GaB2P2Sb (P3m1)

The starting structure is that of BP (F-43m), with 1/3 of the P replaced by Sb and 1/3 of the B replaced by Ga in one ordered arrangement.

How was it computed?
The geometry is from r2SCAN (our DFT code, 500 eV cutoff) under symmetry constraints. Single-point runs followed with the hybrid HSE06 (VASP). Values from PBEsol (our DFT code) follow a separate relaxation.

Computing times, on virtual CPUs of a shared AMD EPYC server
Method | k-points | One run
r2SCAN (our DFT code) | 12×12×4 | 44 s on 1 CPU
r2SCAN (VASP) | 12×12×4 | not given
PBEsol (our DFT code) | 12×12×4 | 28 s on 1 CPU
MS2 (GPAW) | 12×12×4 | not given
HSE06 (VASP) | 12×12×4 | not given
PBE0 (VASP) | 7×7×2 | not given
RPA@r2SCAN (VASP) | n/a | not given
One run is the wall time to compute the 6-atom cell from scratch, at fixed geometry with those k-points, plus any analysis of its bands, orbitals and charges, which differs between methods. HSE06 (VASP) takes its exact exchange from every second k-point along each axis. The RPA's time for a cell covers about twenty starts of its program, on the primitive cell and several k-meshes, which count as one run.

Spin-orbit coupling is left out of the properties listed below, though the crystal holds Sb. The formation energy's elemental references include orthorhombic P. The hardness isn't simulated, but is estimated as 0.151 times the shear modulus, by Teter's empirical rule. In tests on known covalent crystals, that was typically within 20% of the measured hardness, and at times 50% off. It leaves out the hardening of real samples by alloying, dopants and other defects.

Where are the atoms?
The crystal is trigonal (P3m1). Its primitive cell in extended XYZ format, in Å:
6
Lattice="3.5989 0 0 -1.7994 3.1167 0 0 0 8.9065" pbc="T T T"
B 1.799 1.039 2.935
B 0 2.078 6.025
P 0 0 2.339
P 0 2.078 7.98
Ga 0 0 8.897
Sb 1.799 1.039 5.222

What does the calculation predict?
Property | r2SCAN | HSE06 | PBEsol
Band gap (eV) | 0.44 | 0.91 | 0.11
Formation energy (eV/atom) | −0.023 | n/a | 0.037
Volume per atom (Å³) | 16.65 | n/a | 16.42
Bulk modulus (GPa) | n/a | n/a | 108
Vickers hardness estimate (GPa) | n/a | n/a | 12.0

In r2SCAN the gap is indirect; the valence edge is mainly P p, B p and Sb p. PBE0 typically makes a semiconductor's gap 0.5 eV too wide. The hybrid PBE0 in the program VASP disagrees on the band gap, giving 1.55 eV.

What is known of its stability?
At 0 K, PBEsol finds no imaginary vibration at the zone centre. The RPA's numerical error is about 5 meV per atom in a crystal with a clear gap and 15 in one without, or at times three times that, so it doesn't resolve smaller differences. In RPA@r2SCAN (VASP), at the r2SCAN geometry, this crystal's formation energy from the elements is −0.060 eV/atom.